Relaxed structures: Na2TaBiO6

In Na2TaBiO6, one Bi atom in 4 was replaced by Ti or Ge. All runs used one cell of 40 atoms, in which the atoms and the lattice relaxed.

Na2TaBiO6 (R3), relaxed in r2SCAN+rVV10:
{"group": "R3", "cell": {"a": 5.556, "c": 13.771}, "sites": [["Bi", "3a", 0, 0, 0.7377], ["Na", "3a", 0, 0, 0.4966], ["Na", "3a", 0, 0, 0.999], ["O", "9b", 0.0058, 0.4176, 0.9817], ["O", "9b", 0.0868, 0.7392, 0.819], ["Ta", "3a", 0, 0, 0.2377]]}

Ti substituting for Bi in Na2TaBiO6 (R3), 1 in 4, spin-polarized, relaxed in r2SCAN:
{"group": "R3", "cell": {"a": 11.08, "c": 13.73}, "sites": [["Bi", "9b", 0.1663, 0.3335, 0.0702], ["Na", "3a", 0, 0, 0.4966], ["Na", "3a", 0, 0, 0.9941], ["Na", "9b", 0.0167, 0.5096, 0.4878], ["Na", "9b", 0.1747, 0.3503, 0.326], ["O", "9b", 0.0109, "7/24", 0.9688], ["O", "9b", 0.0178, 0.2213, 0.4764], ["O", "9b", 0.0292, 0.1591, 0.1519], ["O", "9b", 0.0521, 0.6764, 0.1691], ["O", "9b", 0.0693, 0.9019, 0.6547], ["O", "9b", 0.1285, 0.6815, 0.6606], ["O", "9b", 0.1608, 0.1304, 0.3185], ["O", "9b", 0.1671, 0.0691, 0.8175], ["Ta", "3a", 0, 0, 0.2375], ["Ta", "9b", 0.003, 0.5017, 0.2388], ["Ti", "3a", 0, 0, 0.7432]]}

Ti substituting for Bi in Na2TaBiO6 (R3), 1 in 4, spin-polarized, relaxed in PBEsol (doubtful):
{"group": "R3", "cell": {"a": 11.095, "c": 13.732}, "sites": [["Bi", "9b", 0.1665, 0.3335, 0.0704], ["Na", "3a", 0, 0, 0.4939], ["Na", "3a", 0, 0, 0.9909], ["Na", "9b", 0.0174, 0.5107, 0.486], ["Na", "9b", 0.1745, 0.3514, 0.3247], ["O", "9b", 0.0134, 0.2902, 0.9661], ["O", "9b", 0.0204, 0.2244, 0.4746], ["O", "9b", 0.0285, 0.1588, 0.1528], ["O", "9b", 0.0562, 0.6794, 0.1733], ["O", "9b", 0.0755, 0.9084, 0.6552], ["O", "9b", 0.1285, 0.6854, 0.6642], ["O", "9b", 0.1598, 0.1307, 0.3193], ["O", "9b", 0.1671, 0.0754, 0.818], ["Ta", "3a", 0, 0, 0.2374], ["Ta", "9b", 0.0021, 0.5011, 0.2383], ["Ti", "3a", 0, 0, 0.7417]]}

Ti substituting for Bi in Na2TaBiO6 (R3), 1 in 4, spin-polarized, relaxed in r2SCAN+rVV10:
{"group": "R3", "cell": {"a": 11.046, "c": 13.679}, "sites": [["Bi", "9b", 0.1663, 0.3335, 0.0703], ["Na", "3a", 0, 0, 0.4949], ["Na", "3a", 0, 0, 0.9933], ["Na", "9b", 0.0172, 0.5099, 0.487], ["Na", "9b", 0.175, 0.3508, 0.3252], ["O", "9b", 0.0118, 0.2929, 0.9682], ["O", "9b", 0.0182, 0.2206, 0.476], ["O", "9b", 0.0279, 0.159, 0.1521], ["O", "9b", 0.0522, 0.6778, 0.1705], ["O", "9b", 0.0696, 0.9024, 0.6552], ["O", "9b", 0.1297, 0.6825, 0.6619], ["O", "9b", 0.1605, 0.1316, 0.3191], ["O", "9b", 0.1674, 0.0695, 0.8177], ["Ta", "3a", 0, 0, 0.2375], ["Ta", "9b", 0.0023, 0.5013, 0.2384], ["Ti", "3a", 0, 0, 0.7419]]}

Ge substituting for Bi in Na2TaBiO6 (R3), 1 in 4, spin-polarized, relaxed in r2SCAN:
{"group": "R3", "cell": {"a": 11.021, "c": 13.638}, "sites": [["Bi", "9b", 0.1667, 0.8333, 0.0706], ["Ge", "3a", 0, 0, 0.7373], ["Na", "3a", 0, 0, 0.4881], ["Na", "3a", 0, 0, 0.9867], ["Na", "9b", 0.0201, 0.5126, 0.484], ["Na", "9b", 0.1741, 0.3534, 0.3239], ["O", "9b", 0.0165, 0.2895, 0.9641], ["O", "9b", 0.0222, 0.2268, 0.4729], ["O", "9b", 0.0271, 0.1593, 0.1531], ["O", "9b", 0.0603, 0.6831, 0.1772], ["O", "9b", 0.0792, 0.9152, 0.6572], ["O", "9b", 0.1287, 0.6888, 0.6684], ["O", "9b", 0.1593, 0.1322, 0.3215], ["O", "9b", 0.1641, 0.0792, 0.8174], ["Ta", "3a", 0, 0, 0.2373], ["Ta", "9b", 0.1667, 0.3333, 0.5706]]}

Ge substituting for Bi in Na2TaBiO6 (R3), 1 in 4, spin-polarized, relaxed in PBEsol (doubtful):
{"group": "R3", "cell": {"a": 11.043, "c": 13.656}, "sites": [["Bi", "9b", 0.1667, 0.3333, 0.0706], ["Ge", "3a", 0, 0, 0.7373], ["Na", "3a", 0, 0, 0.4896], ["Na", "3a", 0, 0, 0.9856], ["Na", "9b", 0.0195, 0.5123, 0.484], ["Na", "9b", 0.1739, 0.3529, 0.324], ["O", "9b", 0.0163, 0.2895, 0.9636], ["O", "9b", 0.0228, 0.2269, 0.4727], ["O", "9b", 0.0269, 0.159, 0.1535], ["O", "9b", 0.0602, 0.683, 0.1776], ["O", "9b", 0.0799, 0.9153, 0.6569], ["O", "9b", 0.1291, 0.6894, 0.6685], ["O", "9b", 0.1591, 0.1321, 0.321], ["O", "9b", 0.1646, 0.0799, 0.8177], ["Ta", "3a", 0, 0, 0.2373], ["Ta", "9b", 0.1667, 0.3333, 0.5706]]}

Ge substituting for Bi in Na2TaBiO6 (R3), 1 in 4, spin-polarized, relaxed in r2SCAN+rVV10:
{"group": "R3", "cell": {"a": 10.986, "c": 13.596}, "sites": [["Bi", "9b", 0.1667, 0.3333, 0.0706], ["Ge", "3a", 0, 0, 0.7374], ["Na", "3a", 0, 0, 0.4877], ["Na", "3a", 0, 0, 0.9873], ["Na", "9b", 0.0205, 0.5129, 0.484], ["Na", "9b", 0.1742, 0.3538, 0.324], ["O", "9b", 0.0173, 0.2908, 0.9634], ["O", "9b", 0.0227, 0.2262, 0.4723], ["O", "9b", 0.0259, 0.1592, 0.1529], ["O", "9b", 0.0599, 0.6839, 0.1778], ["O", "9b", 0.0793, 0.9153, 0.6572], ["O", "9b", 0.1298, 0.6894, 0.6689], ["O", "9b", 0.1592, 0.1333, 0.3216], ["O", "9b", 0.164, 0.0793, 0.8173], ["Ta", "3a", 0, 0, 0.2373], ["Ta", "9b", 0, 0.5, 0.2373]]}

Ge substituting for Bi in Na2TaBiO6 (R3), 1 in 4, spin-polarized, relaxed in HISS (doubtful):
{"group": "R3", "cell": {"a": 10.954, "c": 13.542}, "sites": [["Bi", "9b", 0.0001, 0.5001, 0.7373], ["Ge", "3a", 0, 0, 0.7373], ["Na", "3a", 0, 0, 0.4888], ["Na", "3a", 0, 0, 0.9846], ["Na", "9b", 0.018, 0.5112, 0.4843], ["Na", "9b", 0.1734, 0.3512, 0.3236], ["O", "9b", 0.0153, 0.286, 0.9668], ["O", "9b", 0.0192, 0.2287, 0.4741], ["O", "9b", 0.0319, 0.161, 0.1531], ["O", "9b", 0.0625, 0.682, 0.1745], ["O", "9b", 0.0791, 0.9153, 0.6571], ["O", "9b", 0.1241, 0.6859, 0.6673], ["O", "9b", 0.1609, 0.129, 0.3218], ["O", "9b", 0.1638, 0.0791, 0.8175], ["Ta", "3a", 0, 0, 0.2374], ["Ta", "9b", 0.0001, 0.5001, 0.2373]]}
